Relaxed structures: C

One point defect at a time was put into pure C: C vacancy; O interstitial; H interstitial. The perfect cell has 48 atoms. Its lattice was held, and the atoms relaxed.

C (Fmmm), relaxed in r2SCAN+rVV10:
{"group": "Fmmm", "cell": {"a": 2.456, "b": 4.251, "c": 6.759}, "sites": [["C", "8h", 0, 0.1667, 0]]}

A neutral O interstitial in C (Fmmm), 48-atom cell, relaxed in r2SCAN+rVV10:
{"group": "Fmm2", "cell": {"a": 8.502, "b": 14.737, "c": 13.518}, "sites": [["C", "8d", 0.082, 0, 0.5062], ["C", "8d", 0.0886, 0, 0.9934], ["C", "8d", 0.1665, 0, 0.738], ["C", "8d", 0.1666, 0, 0.2433], ["C", "16e", 0.0831, 0.1674, 0.506], ["C", "16e", 0.0834, 0.0833, 0.2455], ["C", "16e", 0.0835, 0.0834, 0.7378], ["C", "16e", 0.0836, 0.25, 0.2458], ["C", "16e", 0.0845, 0.1663, 0.0048], ["C", "16e", 0.1653, 0.0843, 0.5074], ["C", "16e", 0.1665, 0.1666, 0.7434], ["C", "16e", 0.1666, 0.1668, 0.2458], ["C", "16e", 0.1669, 0.2499, 0.0051], ["C", "16e", 0.1703, 0.0856, 0.0066], ["O", "4a", 0, 0, 0.9035]]}

A neutral O interstitial in C (Fmmm), 48-atom cell, relaxed in rVV10:
{"group": "Fmm2", "cell": {"a": 8.553, "b": 14.826, "c": 13.624}, "sites": [["C", "8d", 0.082, 0, 0.5054], ["C", "8d", 0.0885, 0, 0.9935], ["C", "8d", 0.1665, 0, 0.738], ["C", "8d", 0.1666, 0, 0.2436], ["C", "16e", 0.0831, 0.1674, 0.5054], ["C", "16e", 0.0834, 0.0833, 0.2461], ["C", "16e", 0.0835, 0.0834, 0.7378], ["C", "16e", 0.0836, 0.25, 0.2464], ["C", "16e", 0.0845, 0.1663, 0.0048], ["C", "16e", 0.1653, 0.0843, 0.5068], ["C", "16e", 0.1665, 0.1666, 0.7438], ["C", "16e", 0.1666, 0.1668, 0.2464], ["C", "16e", 0.1668, 0.2499, 0.0048], ["C", "16e", 0.1703, 0.0856, 0.0065], ["O", "4a", 0, 0, 0.9026]]}

A neutral H interstitial in C (Fmmm), 48-atom cell, relaxed in r2SCAN+rVV10:
{"group": "Fmm2", "cell": {"a": 8.502, "b": 14.737, "c": 13.518}, "sites": [["C", "8d", 0.0823, 0, 0.4992], ["C", "8d", 0.0857, 0, 0.9959], ["C", "8d", 0.1666, 0, 0.2482], ["C", "8d", 0.1669, 0, 0.7481], ["C", "16e", 0.0829, 0.1669, 0.5], ["C", "16e", 0.0831, 0.0833, 0.2484], ["C", "16e", 0.0833, 0.0833, 0.7484], ["C", "16e", 0.0833, 0.25, 0.2489], ["C", "16e", 0.0834, 0.167, 0.9993], ["C", "16e", 0.1664, 0.0835, 0.4994], ["C", "16e", 0.1665, 0.2499, 0.4998], ["C", "16e", 0.1668, 0.1667, 0.2487], ["C", "16e", 0.1669, 0.1668, 0.7488], ["C", "16e", 0.169, 0.0843, 0.9988], ["H", "4a", 0, 0, 0.9136]]}

A neutral H interstitial in C (Fmmm), 48-atom cell, relaxed in rVV10:
{"group": "Fmm2", "cell": {"a": 8.553, "b": 14.826, "c": 13.624}, "sites": [["C", "8d", 0.0824, 0, 0.4992], ["C", "8d", 0.0858, 0, 0.9956], ["C", "8d", 0.1667, 0, 0.2482], ["C", "8d", 0.1669, 0, 0.748], ["C", "16e", 0.0829, 0.1669, 0.5], ["C", "16e", 0.0831, 0.0833, 0.2485], ["C", "16e", 0.0833, 0.0833, 0.7484], ["C", "16e", 0.0833, 0.25, 0.249], ["C", "16e", 0.0834, 0.167, 0.9994], ["C", "16e", 0.1664, 0.0835, 0.4994], ["C", "16e", 0.1665, 0.2499, 0.4999], ["C", "16e", 0.1668, 0.1667, 0.2488], ["C", "16e", 0.1669, 0.1668, 0.7488], ["C", "16e", 0.169, 0.0843, 0.9988], ["H", "4a", 0, 0, 0.9132]]}
